Relaxed structures: Sc2InAlN4

A uniaxial stress strained Sc2InAlN4 along [0001]. Positive strain is tensile. The atoms and the rest of the lattice relaxed, so that the only stress is the imposed one.

Sc2InAlN4 (R-3m), -1% uniaxial strain along [0001], relaxed in r2SCAN (VASP):
{"group": "R-3m", "cell": {"a": 3.161, "c": 30.251}, "sites": [["Al", "3a", 0, 0, 0], ["In", "3b", 0, 0, 0.5], ["N", "6c", 0, 0, 0.1212], ["N", "6c", 0, 0, 0.3701], ["Sc", "6c", 0, 0, 0.2538]]}

Sc2InAlN4 (R-3m), +1% uniaxial strain along [0001], relaxed in r2SCAN (VASP):
{"group": "R-3m", "cell": {"a": 3.15, "c": 30.862}, "sites": [["Al", "3a", 0, 0, 0], ["In", "3b", 0, 0, 0.5], ["N", "6c", 0, 0, 0.1212], ["N", "6c", 0, 0, 0.37], ["Sc", "6c", 0, 0, 0.2538]]}

Sc2InAlN4 (R-3m), +2% uniaxial strain along [0001], relaxed in LDA (VASP):
{"group": "R-3m", "cell": {"a": 3.109, "c": 30.714}, "sites": [["Al", "3a", 0, 0, 0], ["In", "3b", 0, 0, 0.5], ["N", "6c", 0, 0, 0.1209], ["N", "6c", 0, 0, 0.3703], ["Sc", "6c", 0, 0, 0.2538]]}

Sc2InAlN4 (R-3m), +2% uniaxial strain along [0001], relaxed in r2SCAN (VASP):
{"group": "R-3m", "cell": {"a": 3.145, "c": 31.168}, "sites": [["Al", "3a", 0, 0, 0], ["In", "3b", 0, 0, 0.5], ["N", "6c", 0, 0, 0.1212], ["N", "6c", 0, 0, 0.37], ["Sc", "6c", 0, 0, 0.2538]]}

Sc2InAlN4 (R-3m), +2% uniaxial strain along [0001], other dimensions held, relaxed in r2SCAN (VASP):
{"group": "R-3m", "cell": {"a": 3.155, "c": 31.168}, "sites": [["Al", "3a", 0, 0, 0], ["In", "3b", 0, 0, 0.5], ["N", "6c", 0, 0, 0.1212], ["N", "6c", 0, 0, 0.37], ["Sc", "6c", 0, 0, 0.2538]]}
